Computed properties of InB5N5P (Cm)

This crystal was built from AlB5N5P (Cm; itself made from BN by substitution) by replacing Al by In.

PBE+D3(BJ): plane-wave DFT (VASP), gave the structure
PET-MAD-S 1.6+D3(BJ): machine-learned potential, relaxed for itself

Computing times, on virtual CPUs of a shared server
Method | k-points | One run
PBE+D3(BJ) (VASP) | 9×9×9 | 2.9 min on 12 CPUs
r2SCAN+D3(BJ) (VASP) | 9×9×9 | 10 min on 16 CPUs
PET-MAD-S 1.6+D3(BJ) | n/a | under 1 s on 1 CPU
One run is the wall time to compute the 12-atom cell from scratch, at fixed geometry with those k-points, plus any analysis of its bands, orbitals and charges, which differs between methods.

A machine-learned potential finds that this structure, once disturbed, distorts and gains at least 20 meV per atom. The formation energy's elemental references include orthorhombic P.

Property | Method and value
Formation energy (eV/atom) | PBE+D3(BJ) gives −0.829, PET-MAD-S 1.6+D3(BJ) gives −0.947
Volume per atom (Å³) | PBE+D3(BJ) gives 12.51, PET-MAD-S 1.6+D3(BJ) gives 12.64
Bulk modulus (GPa) | PET-MAD-S 1.6+D3(BJ) gives 75

It has no band gap in PBE+D3(BJ). The tight-binding model GFN1-xTB has no result, as it relaxes the crystal to another structure.

At 0 K, PET-MAD-S 1.6+D3(BJ) finds it unstable, with imaginary vibration in a supercell of 48 atoms (down to 289i cm⁻¹).

The crystal is monoclinic, Cm (No. 8), with a = 13.118 Å, b = 2.528 Å, c = 10.135 Å, β = 116.7°. Its sites are B 2a (0.7097, 0, 0.5048), 2a (0.3194, 0, 0.9507), 2a (0.0416, 0, 0.4992), 2a (0.7263, 0, 0.0824), 2a (0.3739, 0, 0.4974); N 2a (0.8450, 0, 0.9065), 2a (0.2658, 0, 0.5056), 2a (0.2611, 0, 0.0471), 2a (0.5978, 0, 0.5023), 2a (0.9288, 0, 0.4953); In 2a (0.9892, 0, 0.8598); P 2a (0.6081, 0, 0.1489).